Relaxed structures: TaNb6Au

In TaNb6Au, every Ta atom was replaced by Ti, V, Zr or Mo. Each began in the structure of TaNb6Au, and the atoms and the lattice relaxed within its symmetry.

TaNb6Au (Amm2), relaxed in r2SCAN (VASP):
{"group": "Amm2", "cell": {"a": 3.364, "b": 9.227, "c": 9.214}, "sites": [["Au", "2b", 0.5, 0, 0.7456], ["Nb", "2a", 0, 0, 0.4892], ["Nb", "2b", 0.5, 0, 0.2438], ["Nb", "4d", 0, 0.2434, 0.2444], ["Nb", "4e", 0.5, 0.249, 0.4945], ["Ta", "2a", 0, 0, 0.9997]]}

TaNb6Au (Amm2), relaxed in PBEsol (GPAW):
{"group": "Amm2", "cell": {"a": 3.341, "b": 9.136, "c": 9.134}, "sites": [["Au", "2b", 0.5, 0, 0.7451], ["Nb", "2a", 0, 0, 0.4891], ["Nb", "2b", 0.5, 0, 0.2441], ["Nb", "4d", 0, 0.2432, 0.2445], ["Nb", "4e", 0.5, 0.2489, 0.4946], ["Ta", "2a", 0, 0, 0.9996]]}

TiNb6Au (Amm2), relaxed in PBEsol (GPAW):
{"group": "Amm2", "cell": {"a": 3.318, "b": 9.122, "c": 9.096}, "sites": [["Au", "2b", 0.5, 0, 0.7492], ["Nb", "2a", 0, 0, 0.4893], ["Nb", "2b", 0.5, 0, 0.2399], ["Nb", "4d", 0, 0.2434, 0.2455], ["Nb", "4e", 0.5, 0.2476, 0.4944], ["Ti", "2a", 0, 0, 0.9978]]}

VNb6Au (Amm2), relaxed in PBEsol (GPAW):
{"group": "Amm2", "cell": {"a": 3.308, "b": 9.09, "c": 8.981}, "sites": [["Au", "2b", 0.5, 0, 0.7518], ["Nb", "2a", 0, 0, 0.4884], ["Nb", "2b", 0.5, 0, 0.2393], ["Nb", "4d", 0, 0.2457, 0.2429], ["Nb", "4e", 0.5, 0.2446, 0.9923], ["V", "2a", 0, 0, 0.0061]]}

ZrNb6Au (Amm2), relaxed in PBEsol (GPAW):
{"group": "Amm2", "cell": {"a": 3.35, "b": 9.231, "c": 9.239}, "sites": [["Au", "2b", 0.5, 0, 0.7404], ["Nb", "2a", 0, 0, 0.488], ["Nb", "2b", 0.5, 0, 0.2449], ["Nb", "4d", 0, 0.2422, 0.2473], ["Nb", "4e", 0.5, 0.2406, 0.4969], ["Zr", "2a", 0, 0, 0.9943]]}

MoNb6Au (Amm2), relaxed in PBEsol (GPAW):
{"group": "Amm2", "cell": {"a": 3.334, "b": 9.094, "c": 9.029}, "sites": [["Au", "2b", 0.5, 0, 0.7459], ["Mo", "2a", 0, 0, 0.0055], ["Nb", "2a", 0, 0, 0.4888], ["Nb", "2b", 0.5, 0, 0.2426], ["Nb", "4d", 0, 0.2464, 0.2436], ["Nb", "4e", 0.5, 0.2447, 0.9929]]}

ZrNb6Au (Amm2), held on the lattice of TaNb6Au, relaxed in r2SCAN (VASP):
{"group": "Amm2", "cell": {"a": 3.364, "b": 9.227, "c": 9.214}, "sites": [["Au", "2b", 0.5, 0, 0.7409], ["Nb", "2a", 0, 0, 0.4887], ["Nb", "2b", 0.5, 0, 0.2446], ["Nb", "4d", 0, 0.2426, 0.2472], ["Nb", "4e", 0.5, 0.2405, 0.4967], ["Zr", "2a", 0, 0, 0.9939]]}

ZrNb6Au (Amm2), held on the lattice of TaNb6Au, relaxed in PBEsol (GPAW):
{"group": "Amm2", "cell": {"a": 3.341, "b": 9.136, "c": 9.134}, "sites": [["Au", "2b", 0.5, 0, 0.7407], ["Nb", "2a", 0, 0, 0.4882], ["Nb", "2b", 0.5, 0, 0.2447], ["Nb", "4d", 0, 0.2426, 0.247], ["Nb", "4e", 0.5, 0.2412, 0.4969], ["Zr", "2a", 0, 0, 0.9945]]}
